Relaxed structures: AlBN2

Films of AlBN2 with (11-20) faces were cut to different thicknesses. Each has the bulk's composition, and bare surfaces. The in-plane lattice was held at the bulk's, and all atoms relaxed.

The (11-20) surface of AlBN2 (P3m1), 5.7 Å film, relaxed in r2SCAN (VASP):
16
Lattice="4.6479 0 0 0 4.9493 0 0 0 17.2767" pbc="T T F"
N 3.837 4.091 6.325
Al 0.055 2.557 6.484
N 1.823 2.632 6.737
B 2.469 3.978 6.769
N 1.779 0.168 7.366
B 2.455 1.484 7.358
N 3.889 1.628 7.832
Al 4.608 4.909 7.775
N 3.889 4.103 9.444
Al 4.608 2.435 9.501
N 1.779 2.643 9.911
B 2.455 3.959 9.918
N 1.823 0.157 10.539
B 2.469 1.503 10.507
Al 0.055 0.082 10.793
N 3.837 1.616 10.952

The (11-20) surface of AlBN2 (P3m1), 7.1 Å film, relaxed in r2SCAN (VASP):
20
Lattice="4.6479 0 0 0 4.9493 0 0 0 18.7023" pbc="T T F"
N 3.779 4.131 6.366
Al 0.012 2.579 6.487
N 1.774 2.6 6.819
B 2.47 3.918 6.908
Al 4.618 4.934 7.814
N 3.924 1.652 7.855
B 2.383 1.679 7.969
N 1.875 4.934 7.968
N 1.913 2.397 9.351
Al 0.014 2.453 9.351
B 2.415 4.149 9.351
N 3.951 4.14 9.351
B 2.383 1.679 10.733
N 1.875 4.934 10.734
N 3.924 1.652 10.847
Al 4.618 4.934 10.888
B 2.47 3.918 11.794
N 1.774 2.6 11.883
Al 0.012 2.579 12.215
N 3.779 4.131 12.336

The (11-20) surface of AlBN2 (P3m1), 8.6 Å film, relaxed in r2SCAN (VASP):
24
Lattice="4.6479 0 0 0 4.9493 0 0 0 20.1278" pbc="T T F"
N 3.754 4.129 6.352
Al 4.641 2.584 6.487
N 1.743 2.623 6.879
B 2.451 3.94 6.929
N 3.909 1.645 7.845
Al 4.614 4.932 7.788
N 1.864 0.017 7.959
B 2.375 1.659 7.976
Al 0.024 2.449 9.325
N 3.966 4.125 9.319
N 1.917 2.417 9.424
B 2.44 4.125 9.418
B 2.44 1.65 10.71
N 1.917 4.892 10.704
N 3.966 1.65 10.809
Al 0.024 4.924 10.803
N 1.864 2.492 12.169
B 2.375 4.133 12.152
Al 4.614 2.457 12.34
N 3.909 4.119 12.283
N 1.743 0.148 13.249
B 2.451 1.466 13.199
Al 4.641 0.109 13.641
N 3.754 1.655 13.776

The (11-20) surface of AlBN2 (P3m1), 10.0 Å film, relaxed in r2SCAN (VASP):
28
Lattice="4.6479 0 0 0 4.9493 0 0 0 21.5534" pbc="T T F"
N 3.725 4.135 6.352
Al 4.619 2.592 6.481
N 1.714 2.638 6.904
B 2.429 3.951 6.947
N 3.893 1.646 7.833
Al 4.598 4.935 7.781
N 1.847 0.029 7.983
B 2.364 1.665 7.998
Al 0.037 2.45 9.298
N 3.961 4.12 9.309
N 1.927 2.424 9.44
B 2.441 4.097 9.45
N 3.995 1.644 10.777
B 2.466 1.694 10.777
Al 0.034 4.923 10.777
N 1.924 4.865 10.777
N 1.927 2.424 12.113
B 2.441 4.097 12.103
N 3.961 4.12 12.244
Al 0.037 2.45 12.256
N 1.847 0.029 13.57
B 2.364 1.665 13.556
N 3.893 1.646 13.72
Al 4.598 4.935 13.773
N 1.714 2.638 14.649
B 2.429 3.951 14.607
Al 4.619 2.592 15.073
N 3.725 4.135 15.202
